Tetragonal MgHg2ZnTe4 from first principles

This crystal was built from CdHg2ZnTe4 (P-4m2; itself made from CdTe by substitution) by replacing Cd by Mg.

Method
HSE06: hybrid DFT (our DFT code), gave the structure
r2SCAN: meta-GGA DFT (our DFT code), relaxed for itself
r2SCAN+rVV10+SOC: meta-GGA DFT (our DFT code), relaxed for itself

Computing times, on virtual CPUs of a shared AMD EPYC server
Method | k-points | One run
HSE06 (our DFT code) | 6×6×2 | 76 s on 4 CPUs
r2SCAN (our DFT code) | 6×6×2 | 66 s on 1 CPU
MGGAC (VASP) | 6×6×2 | not given
r2SCAN+rVV10+SOC (our DFT code) | 6×6×2 | 73 s on 2 CPUs
HSE12 (VASP) | 3×3×1 | not given
One run is the wall time to compute the 8-atom cell from scratch, at fixed geometry with those k-points, plus any analysis of its bands, orbitals and charges, which differs between methods.

Structure
The crystal is tetragonal (P-4m2). Its primitive cell in extended XYZ format, in Å:
8
Lattice="4.55 0 0 0 4.55 0 0 0 12.8548" pbc="T T T"
Zn 2.275 2.275 0
Mg 2.275 2.275 6.427
Te 2.275 0 4.815
Te 0 2.275 1.442
Te 2.275 0 11.413
Te 0 2.275 8.039
Hg 0 0 9.728
Hg 0 0 3.127

Stability
At 0 K, PBEsol in our DFT code finds no imaginary vibration at the zone centre.

Properties
Property | Method and value
Band gap (eV) | HSE06 gives 1.13, r2SCAN gives 0.74, r2SCAN+rVV10+SOC gives 0.55
Formation energy (eV/atom) | HSE06 gives −0.543, r2SCAN gives −0.489, r2SCAN+rVV10+SOC gives −0.461
Volume per atom (Å³) | HSE06 gives 33.27, r2SCAN gives 33.21, r2SCAN+rVV10+SOC gives 32.46
Bulk modulus (GPa) | HSE06 gives 41, r2SCAN gives 41
Harmonic-mean electron mass (m_e) | r2SCAN gives 0.071, r2SCAN+rVV10+SOC gives 0.063

In HSE06 the gap is direct. MGGAC in the program VASP disagrees on the band gap, giving 1.61 eV. LDA in the program VASP disagrees on the band gap, giving 0.18 eV. mBJ in the program VASP has no result, as it failed a test of convergence.